Relaxed structures: TiV2NbO8

A uniaxial stress strained TiV2NbO8 along [100]. Positive strain is tensile. Indices refer to the conventional cell of the ordered crystal (Cmmm). The atoms and the rest of the lattice relaxed, so that the only stress is the imposed one.

TiV2NbO8 (Cmmm), spin-polarized, unstable to distortion according to a learned potential, relaxed in PBE (VASP):
{"group": "Cmmm", "cell": {"a": 6.579, "b": 6.616, "c": 5.934}, "sites": [["Nb", "2b", 0, 0.5, 0], ["O", "4g", 0.1917, 0, 0], ["O", "4h", 0.1984, 0, 0.5], ["O", "8n", 0, 0.3026, 0.252], ["Ti", "2c", 0, 0.5, 0.5], ["V", "4k", 0, 0, 0.2607]]}

TiV2NbO8 (Cmmm), -0.5% uniaxial strain along [100], spin-polarized, relaxed in PBE (VASP):
{"group": "Cmmm", "cell": {"a": 6.546, "b": 6.613, "c": 5.945}, "sites": [["Nb", "2b", 0, 0.5, 0], ["O", "4g", 0.1914, 0, 0], ["O", "4h", 0.1985, 0, 0.5], ["O", "8n", 0, 0.3026, 0.2519], ["Ti", "2c", 0, 0.5, 0.5], ["V", "4k", 0, 0, 0.2607]]}

TiV2NbO8 (Cmmm), -1% uniaxial strain along [100], spin-polarized, relaxed in PBE (VASP):
{"group": "Cmmm", "cell": {"a": 6.513, "b": 6.611, "c": 5.955}, "sites": [["Nb", "2b", 0, 0.5, 0], ["O", "4g", 0.191, 0, 0], ["O", "4h", 0.1985, 0, 0.5], ["O", "8n", 0, 0.3026, 0.2518], ["Ti", "2c", 0, 0.5, 0.5], ["V", "4k", 0, 0, 0.2607]]}

TiV2NbO8 (Cmmm), -1.5% uniaxial strain along [100], spin-polarized, relaxed in PBE (VASP):
{"group": "Cmmm", "cell": {"a": 6.48, "b": 6.609, "c": 5.966}, "sites": [["Nb", "2b", 0, 0.5, 0], ["O", "4g", 0.1906, 0, 0], ["O", "4h", 0.1984, 0, 0.5], ["O", "8n", 0, 0.3026, 0.2518], ["Ti", "2c", 0, 0.5, 0.5], ["V", "4k", 0, 0, 0.2606]]}

TiV2NbO8 (Cmmm), -1.5% uniaxial strain along [100], other dimensions held, spin-polarized, relaxed in PBE (VASP):
{"group": "Cmmm", "cell": {"a": 6.48, "b": 6.616, "c": 5.934}, "sites": [["Nb", "2b", 0, 0.5, 0], ["O", "4g", 0.1907, 0, 0], ["O", "4h", 0.1987, 0, 0.5], ["O", "8n", 0, 0.3022, 0.2518], ["Ti", "2c", 0, 0.5, 0.5], ["V", "4k", 0, 0, 0.2606]]}
